Relaxed structures: Zr2NbPt9

In Zr2NbPt9, one Pt atom in 18 (site 2 of 4) was replaced by Fe, Cu or Zn. All runs used one cell of 24 atoms, in which the atoms and the lattice relaxed.

Zr2NbPt9 (P4/mmm), relaxed in r2SCAN+rVV10:
{"group": "P4/mmm", "cell": {"a": 3.985, "c": 12.021}, "sites": [["Nb", "1a", 0, 0, 0], ["Pt", "1c", 0.5, 0.5, 0], ["Pt", "2e", 0, 0.5, 0.5], ["Pt", "2h", 0.5, 0.5, 0.3317], ["Pt", "4i", 0, 0.5, 0.1633], ["Zr", "2g", 0, 0, 0.3328]]}

Zr2NbPt9 (P4/mmm), relaxed in HSE06:
{"group": "P4/mmm", "cell": {"a": 3.984, "c": 12.033}, "sites": [["Nb", "1a", 0, 0, 0], ["Pt", "1c", 0.5, 0.5, 0], ["Pt", "2e", 0, 0.5, 0.5], ["Pt", "2h", 0.5, 0.5, 0.3316], ["Pt", "4i", 0, 0.5, 0.1632], ["Zr", "2g", 0, 0, 0.3328]]}

Zr2NbPt9 (P4/mmm), relaxed in HSE12s:
{"group": "P4/mmm", "cell": {"a": 3.978, "c": 12.014}, "sites": [["Nb", "1a", 0, 0, 0], ["Pt", "1c", 0.5, 0.5, 0], ["Pt", "2e", 0, 0.5, 0.5], ["Pt", "2h", 0.5, 0.5, 0.3316], ["Pt", "4i", 0, 0.5, 0.1633], ["Zr", "2g", 0, 0, 0.3328]]}

Fe substituting for Pt (site 2 of 4) in Zr2NbPt9 (P4/mmm), 1 in 18, relaxed in r2SCAN:
{"group": "Fmmm", "cell": {"a": 7.948, "b": 8.029, "c": 23.905}, "sites": [["Fe", "4b", 0, 0, 0.5], ["Nb", "8d", 0.25, 0, 0.25], ["Pt", "4a", 0, 0, 0], ["Pt", "8c", 0, 0.25, 0.25], ["Pt", "8e", 0.25, 0.25, 0], ["Pt", "8i", 0, 0, 0.168], ["Pt", "8i", 0, 0, 0.3307], ["Pt", "16j", 0.25, 0.25, 0.1688], ["Pt", "16m", 0, 0.2487, 0.4164], ["Zr", "16n", 0.2403, 0, 0.42]]}

Fe substituting for Pt (site 2 of 4) in Zr2NbPt9 (P4/mmm), 1 in 18, relaxed in PBEsol:
{"group": "Fmmm", "cell": {"a": 7.898, "b": 7.985, "c": 23.754}, "sites": [["Fe", "4b", 0, 0, 0.5], ["Nb", "8d", 0.25, 0, 0.25], ["Pt", "4a", 0, 0, 0], ["Pt", "8c", 0, 0.25, 0.25], ["Pt", "8e", 0.25, 0.25, 0], ["Pt", "8i", 0, 0, 0.168], ["Pt", "8i", 0, 0, 0.3309], ["Pt", "16j", 0.25, 0.25, 0.1686], ["Pt", "16m", 0, 0.2495, 0.4165], ["Zr", "16n", 0.2401, 0, 0.42]]}

Fe substituting for Pt (site 2 of 4) in Zr2NbPt9 (P4/mmm), 1 in 18, relaxed in r2SCAN+rVV10:
{"group": "Fmmm", "cell": {"a": 7.92, "b": 8.001, "c": 23.824}, "sites": [["Fe", "4b", 0, 0, 0.5], ["Nb", "8d", 0.25, 0, 0.25], ["Pt", "4a", 0, 0, 0], ["Pt", "8c", 0, 0.25, 0.25], ["Pt", "8e", 0.25, 0.25, 0], ["Pt", "8i", 0, 0, 0.1679], ["Pt", "8i", 0, 0, 0.3308], ["Pt", "16j", 0.25, 0.25, 0.1687], ["Pt", "16m", 0, 0.2488, 0.4165], ["Zr", "16n", 0.2406, 0, 0.4199]]}

Fe substituting for Pt (site 2 of 4) in Zr2NbPt9 (P4/mmm), 1 in 18, relaxed in HSE06:
{"group": "Fmmm", "cell": {"a": 7.919, "b": 7.995, "c": 23.848}, "sites": [["Fe", "4b", 0, 0, 0.5], ["Nb", "8d", 0.25, 0, 0.25], ["Pt", "4a", 0, 0, 0], ["Pt", "8c", 0, 0.25, 0.25], ["Pt", "8e", 0.25, 0.25, 0], ["Pt", "8i", 0, 0, 0.1681], ["Pt", "8i", 0, 0, 0.3307], ["Pt", "16j", 0.25, 0.25, 0.1689], ["Pt", "16m", 0, 0.2485, 0.4163], ["Zr", "16n", 0.2405, 0, 0.4202]]}

Cu substituting for Pt (site 2 of 4) in Zr2NbPt9 (P4/mmm), 1 in 18, relaxed in r2SCAN:
{"group": "Fmmm", "cell": {"a": 7.951, "b": 7.996, "c": 24.139}, "sites": [["Cu", "4b", 0, 0, 0.5], ["Nb", "8c", 0, 0.25, 0.25], ["Pt", "4a", 0, 0, 0], ["Pt", "8d", 0.25, 0, 0.25], ["Pt", "8e", 0.25, 0.25, 0], ["Pt", "8i", 0, 0, 0.1679], ["Pt", "8i", 0, 0, 0.3322], ["Pt", "16j", 0.25, 0.25, 0.1679], ["Pt", "16n", 0.2442, 0, 0.4167], ["Zr", "16m", 0, 0.248, 0.0838]]}

Cu substituting for Pt (site 2 of 4) in Zr2NbPt9 (P4/mmm), 1 in 18, relaxed in PBEsol:
{"group": "Fmmm", "cell": {"a": 7.911, "b": 7.949, "c": 23.959}, "sites": [["Cu", "4b", 0, 0, 0.5], ["Nb", "8c", 0, 0.25, 0.25], ["Pt", "4a", 0, 0, 0], ["Pt", "8d", 0.25, 0, 0.25], ["Pt", "8e", 0.25, 0.25, 0], ["Pt", "8i", 0, 0, 0.1678], ["Pt", "8i", 0, 0, 0.3323], ["Pt", "16j", 0.25, 0.25, 0.168], ["Pt", "16n", 0.2452, 0, 0.4167], ["Zr", "16m", 0, 0.2486, 0.0837]]}

Cu substituting for Pt (site 2 of 4) in Zr2NbPt9 (P4/mmm), 1 in 18, relaxed in r2SCAN+rVV10:
{"group": "Fmmm", "cell": {"a": 7.926, "b": 7.968, "c": 24.047}, "sites": [["Cu", "4b", 0, 0, 0.5], ["Nb", "8c", 0, 0.25, 0.25], ["Pt", "4a", 0, 0, 0], ["Pt", "8d", 0.25, 0, 0.25], ["Pt", "8e", 0.25, 0.25, 0], ["Pt", "8i", 0, 0, 0.1678], ["Pt", "8i", 0, 0, 0.3322], ["Pt", "16j", 0.25, 0.25, 0.1679], ["Pt", "16n", 0.2444, 0, 0.4167], ["Zr", "16m", 0, 0.2482, 0.0837]]}

Cu substituting for Pt (site 2 of 4) in Zr2NbPt9 (P4/mmm), 1 in 18, relaxed in HSE06:
{"group": "Fmmm", "cell": {"a": 7.922, "b": 7.968, "c": 24.094}, "sites": [["Cu", "4b", 0, 0, 0.5], ["Nb", "8c", 0, 0.25, 0.25], ["Pt", "4a", 0, 0, 0], ["Pt", "8d", 0.25, 0, 0.25], ["Pt", "8e", 0.25, 0.25, 0], ["Pt", "8i", 0, 0, 0.168], ["Pt", "8i", 0, 0, 0.3323], ["Pt", "16j", 0.25, 0.25, 0.168], ["Pt", "16n", 0.2444, 0, 0.4164], ["Zr", "16m", 0, 0.2473, 0.084]]}

Zn substituting for Pt (site 2 of 4) in Zr2NbPt9 (P4/mmm), 1 in 18, relaxed in r2SCAN:
{"group": "Fmmm", "cell": {"a": 7.966, "b": 8.011, "c": 24.199}, "sites": [["Nb", "8c", 0, 0.25, 0.25], ["Pt", "4a", 0, 0, 0], ["Pt", "8d", 0.25, 0, 0.25], ["Pt", "8e", 0.25, 0.25, 0], ["Pt", "8i", 0, 0, 0.1684], ["Pt", "8i", 0, 0, 0.3318], ["Pt", "16j", 0.25, 0.25, 0.1686], ["Pt", "16n", 0.2428, 0, 0.4157], ["Zn", "4b", 0, 0, 0.5], ["Zr", "16m", 0, 0.2439, 0.0844]]}

Zn substituting for Pt (site 2 of 4) in Zr2NbPt9 (P4/mmm), 1 in 18, relaxed in PBEsol:
{"group": "Fmmm", "cell": {"a": 7.925, "b": 7.965, "c": 24.012}, "sites": [["Nb", "8c", 0, 0.25, 0.25], ["Pt", "4a", 0, 0, 0], ["Pt", "8d", 0.25, 0, 0.25], ["Pt", "8e", 0.25, 0.25, 0], ["Pt", "8i", 0, 0, 0.1683], ["Pt", "8i", 0, 0, 0.3319], ["Pt", "16j", 0.25, 0.25, 0.1686], ["Pt", "16n", 0.2442, 0, 0.4157], ["Zn", "4b", 0, 0, 0.5], ["Zr", "16m", 0, 0.2448, 0.0843]]}

Zn substituting for Pt (site 2 of 4) in Zr2NbPt9 (P4/mmm), 1 in 18, relaxed in r2SCAN+rVV10:
{"group": "Fmmm", "cell": {"a": 7.94, "b": 7.983, "c": 24.107}, "sites": [["Nb", "8c", 0, 0.25, 0.25], ["Pt", "4a", 0, 0, 0], ["Pt", "8d", 0.25, 0, 0.25], ["Pt", "8e", 0.25, 0.25, 0], ["Pt", "8i", 0, 0, 0.1683], ["Pt", "8i", 0, 0, 0.3318], ["Pt", "16j", 0.25, 0.25, 0.1685], ["Pt", "16n", 0.2431, 0, 0.4158], ["Zn", "4b", 0, 0, 0.5], ["Zr", "16m", 0, 0.2442, 0.0844]]}

Zn substituting for Pt (site 2 of 4) in Zr2NbPt9 (P4/mmm), 1 in 18, relaxed in HSE06:
{"group": "Fmmm", "cell": {"a": 7.94, "b": 7.966, "c": 24.201}, "sites": [["Nb", "8c", 0, 0.25, 0.25], ["Pt", "4a", 0, 0, 0], ["Pt", "8d", 0.25, 0, 0.25], ["Pt", "8e", 0.25, 0.25, 0], ["Pt", "8i", 0, 0, 0.1683], ["Pt", "8i", 0, 0, 0.3315], ["Pt", "16j", 0.25, 0.25, 0.1687], ["Pt", "16n", 0.2427, 0, 0.415], ["Zn", "4b", 0, 0, 0.5], ["Zr", "16m", 0, 0.2431, 0.0846]]}

Zn substituting for Pt (site 2 of 4) in Zr2NbPt9 (P4/mmm), 1 in 18, relaxed in HSE12s:
{"group": "Fmmm", "cell": {"a": 7.925, "b": 7.959, "c": 24.173}, "sites": [["Nb", "8c", 0, 0.25, 0.25], ["Pt", "4a", 0, 0, 0], ["Pt", "8d", 0.25, 0, 0.25], ["Pt", "8e", 0.25, 0.25, 0], ["Pt", "8i", 0, 0, 0.1684], ["Pt", "8i", 0, 0, 0.3315], ["Pt", "16j", 0.25, 0.25, 0.1687], ["Pt", "16n", 0.2421, 0, 0.4151], ["Zn", "4b", 0, 0, 0.5], ["Zr", "16m", 0, 0.2425, 0.0848]]}
